Computed properties of TaNb3Mo3Al (R3)

The starting structure is that of Mo3Al (Pm-3n), with half of the Mo replaced by Nb and half of the Al replaced by Ta in one ordered arrangement.

How was it computed?
Our DFT code relaxed the cell in r2SCAN, with our DFT code's soft PAW datasets, plane waves to 500 eV, Gaussian smearing of 0.1 eV. A copy was also relaxed with PBEsol (our DFT code).

Computing times, on virtual CPUs of a shared AMD EPYC server
Method | k-points | One run
r2SCAN (our DFT code) | 7×7×7 | 68 s on 1 CPU
PBEsol (our DFT code) | 7×7×7 | 46 s on 1 CPU
SCAN (VASP) | 7×7×7 | not given
HSE06 (our DFT code) | 6×6×6 | 98 s on 4 CPUs
HISS (our DFT code) | 6×6×6 | 88 s on 4 CPUs
PBEsol+DMFT (w2dynamics) | 8×8×8 | not given
One run is the wall time to compute the 8-atom cell from scratch, at fixed geometry with those k-points, plus any analysis of its bands, orbitals and charges, which differs between methods. DMFT's k-points and times are for primitive cells, which can have fewer atoms, and one run covers its bands and all the iterations of its loop.

The resistivity is only the part that phonons cause in a perfect, ordered crystal, by the Boltzmann equation with harmonic phonons and no thermal expansion. In tests, half of 74 compounds measured 1.1 to 2 times r2SCAN's value, or 1.2 to 2.1 times PBEsol's, in part from their defects. A quarter measured more, carbides often several times as much, and a few about a third less than was computed. Spin-orbit coupling is left out, and can matter with Ta: in tests with Ta, W, Re, Ir and Pt, leaving it out put the resistivity 4 to 36% low. The mean over directions is the inverse of the mean conductivity, and is near a polycrystal's value.

Where are the atoms?
The crystal is trigonal (R3). Its primitive cell in extended XYZ format, in Å:
8
Lattice="3.6207 2.0904 2.9564 -3.6207 2.0904 2.9564 0 -4.1808 2.9564" pbc="T T T"
Al 0 0 4.474
Nb -2.706 0.532 5.17
Nb 1.814 2.078 5.17
Nb 0.893 -2.61 5.17
Mo 2.72 -0.504 3.698
Mo -1.797 -2.104 3.698
Mo -0.923 2.608 3.698
Ta 0 0 8.833

What does the calculation predict?
Property | r2SCAN | PBEsol
Formation energy (eV/atom) | −0.144 | −0.127
Volume per atom (Å³) | 16.78 | 16.43
Resistivity from phonons at 300 K (mean over directions), in μΩ cm | 55.2 | 44.9
Bulk modulus (GPa) | n/a | 212

It has no band gap in r2SCAN, and the states at the Fermi level are mainly Mo d and Nb d. It has none in HSE06 or HISS either. Dynamical mean-field theory (PBEsol+DMFT in w2dynamics; U = 3.2 eV and J = 0.53 eV on Mo d; U = 3 eV and J = 0.48 eV on Nb d) describes the paramagnet at 600 K. Such results depend on U and J. The paramagnet is a Fermi liquid. It has a mass enhancement of 1.1 and no large unscreened d moment.

What is known of its stability?
At 0 K, r2SCAN finds no imaginary vibration in a supercell of 64 atoms.